Crystal record: Ba2La4FeCo (R3m)

Ba2La4FeCo was derived from BaLa2Co (R3m) by making a 1 + 1 superlattice of Co and Fe (0001) planes (on the ordered crystal's own axes).

We optimised the atoms and lattice with plane-wave r2SCAN in our DFT code, keeping the symmetry. For comparison we relaxed it with the hybrid HSE06 (our DFT code), PBEsol (our DFT code) and the machine-learned potential MACE-MPA-0.

Computing times, on virtual CPUs of a shared AMD EPYC server
Method | k-points | One run
r2SCAN (our DFT code) | 11×11×11 | 2.3 min on 6 CPUs
r2SCAN (VASP) | 11×11×11 | not given
PBEsol (our DFT code) | 11×11×11 | 49 s on 8 CPUs
r2SCAN+rVV10 (our DFT code) | 11×11×11 | 2 min on 4 CPUs
HISS (our DFT code) | 10×10×10 | 3 min on 16 CPUs
HSE06 (our DFT code) | 10×10×10 | 2.8 min on 16 CPUs
MACE-MPA-0 | n/a | under 1 s on 1 CPU
One run is the wall time to compute the 8-atom cell from scratch, at fixed geometry with those k-points, plus any analysis of its bands, orbitals and charges, which differs between methods.

A machine-learned potential finds that this structure, once disturbed, distorts and gains at least 7 meV per atom. The properties listed below are for a state with no moment on Co or Fe. HSE06 tends to make a metal's bands too wide and its moments too large, so a GGA is often nearer to measurement. The density of states is a broadened average over interpolated bands, and can be 20% or more from the value at the Fermi level itself.

The crystal is trigonal (R3m). Its primitive cell in extended XYZ format, in Å:
8
Lattice="2.0787 -3.6003 0 -4.1573 0 0 0 2.4002 -19.6067" pbc="T T T"
Fe -2.079 -1.2 -14.995
Co 0 -2.4 -4.917
Ba -2.079 -1.2 -19.473
Ba 0 -2.4 -9.802
La -2.079 1.2 -16.16
La 0 0 -6.319
La 0 0 -13.44
La -2.079 -1.2 -3.495

At 0 K, MACE-MPA-0 finds it unstable, with imaginary vibration at the zone centre (down to 27i cm⁻¹). In r2SCAN it is unstable against its elements.

Formation energy (eV/atom): r2SCAN gives 0.200, HSE06 gives 0.337, PBEsol gives 0.065, MACE-MPA-0 gives 0.041
Volume per atom (Å³): r2SCAN gives 36.68, HSE06 gives 37.34, PBEsol gives 34.03, MACE-MPA-0 gives 36.98
Density of states within 0.4 eV of E_F (states/eV per atom): r2SCAN gives 1.10, HSE06 gives 0.86, PBEsol gives 1.13

It has no band gap in r2SCAN. It has none in HISS or HSE06 either.